Relaxed structures: LiAlP2S6

Sheets with different numbers of (001) layers were taken from layered LiAlP2S6, stacked as in the bulk. Each sheet stands free in vacuum, and its atoms and in-plane lattice relaxed.

LiAlP2S6 (C2/c), relaxed in HSE06+D3 (VASP):
{"group": "C2/c", "cell": {"a": 6.747, "b": 10.282, "c": 11.962, "beta": 95.04}, "sites": [["Al", "4e", 0, 0.4848, 0.25], ["Li", "4e", 0, 0.1514, 0.75], ["P", "8f", 0.1493, 0.1632, 0.22], ["S", "8f", 0.1489, 0.3307, 0.1311], ["S", "8f", 0.155, 0.3454, 0.6426], ["S", "8f", 0.193, 0.005, 0.1266]]}

LiAlP2S6 (C2/c), relaxed in rev-vdW-DF2 (VASP):
{"group": "C2/c", "cell": {"a": 6.778, "b": 10.327, "c": 11.62, "beta": 94.72}, "sites": [["Al", "4e", 0, 0.4842, 0.25], ["Li", "4e", 0, 0.1503, 0.75], ["P", "8f", 0.1503, 0.1633, 0.2188], ["S", "8f", 0.1512, 0.3319, 0.1254], ["S", "8f", 0.1545, 0.3441, 0.6376], ["S", "8f", 0.1934, 0.003, 0.1219]]}

LiAlP2S6 (C2/c), relaxed in r2SCAN+D3(BJ) (VASP):
{"group": "C2/c", "cell": {"a": 6.731, "b": 10.28, "c": 11.67, "beta": 94.54}, "sites": [["Al", "4e", 0, 0.4856, 0.25], ["Li", "4e", 0, 0.1493, 0.75], ["P", "8f", 0.1502, 0.1643, 0.2193], ["S", "8f", 0.1513, 0.3321, 0.1277], ["S", "8f", 0.1562, 0.3436, 0.6393], ["S", "8f", 0.1937, 0.0052, 0.1237]]}

A sheet of LiAlP2S6 (C2/c), 1 layer, relaxed in HSE06+D3 (VASP):
10
Lattice="6.1551 -0.0077 0 -2.4522 5.6456 0 0 0 15.9722" pbc="T T F"
S 0.713 0.967 6.505
S 0.89 4.521 6.566
S 3.687 2.724 6.709
P -0.599 5.392 7.625
Li 4.731 0.649 7.986
Al 1.595 2.709 7.986
P 4.416 3.649 8.347
S 2.413 0.783 9.263
S -0.348 2.637 9.407
S 2.843 4.21 9.468

A sheet of LiAlP2S6 (C2/c), 1 layer, relaxed in rev-vdW-DF2 (VASP):
10
Lattice="6.175 -0.0063 0 -2.4588 5.6644 0 0 0 15.9722" pbc="T T F"
S 0.696 0.979 6.491
S 0.909 4.536 6.543
S 3.699 2.721 6.692
P -0.597 5.415 7.618
Li 4.755 0.647 7.986
Al 1.595 2.722 7.986
P 4.428 3.658 8.354
S 2.432 0.792 9.28
S -0.341 2.631 9.43
S 2.838 4.24 9.481

A sheet of LiAlP2S6 (C2/c), 1 layer, relaxed in r2SCAN+D3(BJ) (VASP):
10
Lattice="6.1516 -0.0129 0 -2.4555 5.6403 0 0 0 15.9722" pbc="T T F"
S 0.702 0.964 6.502
S 0.89 4.515 6.561
S 3.683 2.713 6.704
P -0.603 5.389 7.623
Li 4.739 0.637 7.986
Al 1.589 2.706 7.986
P 4.408 3.639 8.349
S 2.415 0.781 9.268
S -0.349 2.629 9.411
S 2.835 4.212 9.47

A sheet of LiAlP2S6 (C2/c), 2 layers, relaxed in HSE06+D3 (VASP):
20
Lattice="6.1492 -0.0069 0 -2.449 5.6486 0 0 0 21.7811" pbc="T T F"
S 0.716 0.995 6.421
S 0.901 4.55 6.476
S 3.694 2.746 6.619
P -0.587 5.423 7.534
Li 4.737 0.677 7.946
Al 1.604 2.736 7.895
P 4.421 3.679 8.252
S 2.423 0.804 9.176
S -0.339 2.665 9.314
S 2.848 4.239 9.373
S 0.342 0.625 12.408
S 3.528 2.199 12.467
S 0.766 4.059 12.605
P 4.918 1.177 13.529
Li -1.547 4.186 13.835
Al 1.586 2.128 13.886
P 1.328 5.089 14.247
S -0.504 2.118 15.162
S 2.289 0.313 15.305
S 2.473 3.868 15.361

A sheet of LiAlP2S6 (C2/c), 2 layers, relaxed in rev-vdW-DF2 (VASP):
20
Lattice="6.1737 -0.0049 0 -2.4569 5.6659 0 0 0 21.7811" pbc="T T F"
S 0.693 0.988 6.49
S 0.905 4.539 6.536
S 3.693 2.721 6.687
P -0.598 5.422 7.613
Li 4.748 0.653 7.983
Al 1.592 2.727 7.985
P 4.423 3.668 8.343
S 2.437 0.786 9.283
S -0.35 2.633 9.424
S 2.831 4.255 9.469
S 0.373 0.625 12.312
S 3.554 2.246 12.357
S 0.767 4.094 12.499
P 4.955 1.207 13.438
Al 1.612 2.153 13.796
Li -1.544 4.227 13.798
P 1.345 5.124 14.168
S -0.489 2.159 15.094
S 2.299 0.341 15.246
S 2.511 3.892 15.292

A sheet of LiAlP2S6 (C2/c), 2 layers, relaxed in r2SCAN+D3(BJ) (VASP):
20
Lattice="6.1438 -0.0105 0 -2.4502 5.6395 0 0 0 21.7811" pbc="T T F"
S 0.697 0.981 6.484
S 0.891 4.528 6.537
S 3.68 2.721 6.681
P -0.6 5.403 7.6
Li 4.726 0.662 7.983
Al 1.588 2.719 7.965
P 4.402 3.657 8.321
S 2.417 0.786 9.25
S -0.352 2.641 9.387
S 2.828 4.231 9.44
S 0.356 0.621 12.341
S 3.536 2.212 12.394
S 0.767 4.066 12.531
P 4.926 1.185 13.46
Al 1.596 2.134 13.816
Li -1.542 4.19 13.798
P 1.334 5.089 14.181
S -0.496 2.132 15.1
S 2.293 0.324 15.244
S 2.487 3.872 15.297
